Relaxed structures: WMoSSe3

One point defect at a time was put into WMoSSe3: S vacancy; Se vacancy (site 3 of 3); Mo interstitial. The perfect cell has 24 atoms. Its lattice was held, and the atoms relaxed.

WMoSSe3 (P3m1), relaxed in rVV10:
{"group": "P3m1", "cell": {"a": 3.318, "c": 12.969}, "sites": [["Mo", "1c", "2/3", "1/3", 0.7423], ["S", "1a", 0, 0, 0.6244], ["Se", "1a", 0, 0, 0.8744], ["Se", "1c", "2/3", "1/3", 0.1212], ["Se", "1c", "2/3", "1/3", 0.3848], ["W", "1a", 0, 0, 0.2529]]}

A neutral S vacancy in WMoSSe3 (P3m1), 24-atom cell, relaxed in rVV10:
{"group": "P3m1", "cell": {"a": 6.637, "c": 12.969}, "sites": [["Mo", "1b", "1/3", "2/3", 0.2585], ["Mo", "3d", 0.3311, 0.1655, 0.2587], ["S", "3d", 0.0021, 0.501, 0.3756], ["Se", "1a", 0, 0, 0.1299], ["Se", "1b", "1/3", "2/3", 0.6141], ["Se", "1b", "1/3", "2/3", 0.8775], ["Se", "3d", 0.3329, 0.1664, 0.614], ["Se", "3d", 0.3334, 0.1667, 0.8777], ["Se", "3d", 0.5022, 0.0044, 0.1268], ["W", "1a", 0, 0, 0.7461], ["W", "3d", 0.5001, 0.0001, 0.7458]]}

A neutral Se vacancy (site 3 of 3) in WMoSSe3 (P3m1), 24-atom cell, relaxed in rVV10:
{"group": "P3m1", "cell": {"a": 6.637, "c": 12.969}, "sites": [["Mo", "1b", "1/3", "2/3", 0.2577], ["Mo", "3d", 0.3263, 0.1632, 0.2576], ["S", "1a", 0, 0, 0.3749], ["S", "3d", 0.5031, 0.0062, 0.3745], ["Se", "1b", "1/3", "2/3", 0.616], ["Se", "1b", "1/3", "2/3", 0.8793], ["Se", "3d", 0.0019, 0.5009, 0.1255], ["Se", "3d", 0.3327, 0.1664, 0.8796], ["Se", "3d", 0.3334, 0.1667, 0.6159], ["W", "1a", 0, 0, 0.7475], ["W", "3d", 0.5001, 0.0002, 0.7478]]}

A neutral Mo interstitial in WMoSSe3 (P3m1), 24-atom cell, relaxed in rVV10 (doubtful: the cells may differ in a second way, such as a distortion that only some of them made, so their differences needn't come from the stated change):
25
Lattice="6.6368 0 0 -3.3184 5.7476 0 0 0 12.9688" pbc="T T T"
Se 2.418 2.436 1.326
Se -0.757 2.238 1.526
Se -2.392 5.213 1.491
Se 1.002 5.284 1.526
Mo 2.598 0.556 3.079
Mo 4.136 3.22 3.079
Mo 0.867 3.331 3.194
Mo 6.054 0.336 3.328
S 2.508 2.384 4.672
S -0.836 2.506 4.754
S 0.73 5.219 4.754
Mo -1.619 4.766 4.97
S 6.561 0.044 5.75
Se 4.051 1.493 8.022
Se -0.959 4.386 8.026
Se 0.736 1.551 8.092
Se 2.343 4.335 8.092
W 2.387 0.55 9.747
W 5.702 0.54 9.745
W 4.036 3.406 9.747
W 0.698 3.429 9.791
Se 4.048 1.495 11.448
Se 0.721 1.493 11.454
Se -0.96 4.386 11.463
Se 2.386 4.377 11.454
